Crystal record: Ta6OsRu (C2/m)

Ta6OsRu was derived from Ta3Ru (Cmcm) by making a 2 + 2 superlattice of Ru and Fe (001) planes ({110} on the underlying cubic axes), then replacing Fe by Os.

How was it computed?
r2SCAN: meta-GGA DFT, gave the structure
HSE06: hybrid DFT, relaxed for itself
PBEsol: plane-wave DFT, relaxed for itself
MACE-MPA-0: machine-learned potential, relaxed for itself

Computing times, on virtual CPUs of a shared Intel Xeon server
Method | k-points | One run
r2SCAN | 7×7×4 | 92 s on 4 CPUs
PBEsol | 7×7×4 | 2.3 min on 2 CPUs
HSE06 | 7×7×4 | 97 s on 16 CPUs
MACE-MPA-0 | n/a | under 1 s on 1 CPU
One run is the wall time to compute the 16-atom cell from scratch, at fixed geometry with those k-points, plus any analysis of its bands, orbitals and charges, which differs between methods.

HSE06 tends to make a metal's bands too wide and its moments too large, so a GGA is often nearer to measurement. The density of states is a broadened average over interpolated bands, and can be 20% or more from the value at the Fermi level itself.

What does the calculation predict?
Formation energy (eV/atom): r2SCAN gives −0.293, HSE06 gives −0.355, PBEsol gives −0.250, MACE-MPA-0 gives −0.242
Volume per atom (Å³): r2SCAN gives 16.74, HSE06 gives 16.69, PBEsol gives 16.46, MACE-MPA-0 gives 17.01
Bulk modulus (GPa): MACE-MPA-0 gives 267
Density of states within 0.4 eV of E_F (states/eV per atom): r2SCAN gives 0.53, HSE06 gives 0.44, PBEsol gives 0.55

It has no band gap in r2SCAN, and the states at the Fermi level are mainly Ta d. It has none in HSE06 either.

What is known of its stability?
At 0 K, MACE-MPA-0 finds no imaginary vibration in a supercell of 64 atoms.

Where are the atoms?
data_Ta6OsRu
_symmetry_space_group_name_H-M 'C2/m'
_symmetry_Int_Tables_number 12
_cell_length_a 9.072
_cell_length_b 6.481
_cell_length_c 9.112
_cell_angle_alpha 90
_cell_angle_beta 90
_cell_angle_gamma 90
loop_
_atom_site_label
_atom_site_fract_x
_atom_site_fract_y
_atom_site_fract_z
Os1 0.3735 0 0.3748
Ru1 0.6258 0 0.1248
Ta1 0.1224 0 0.6253
Ta2 0.1223 0 0.1246
Ta3 0.125 0.2534 0.3751
Ta4 0.3755 0.246 0.1252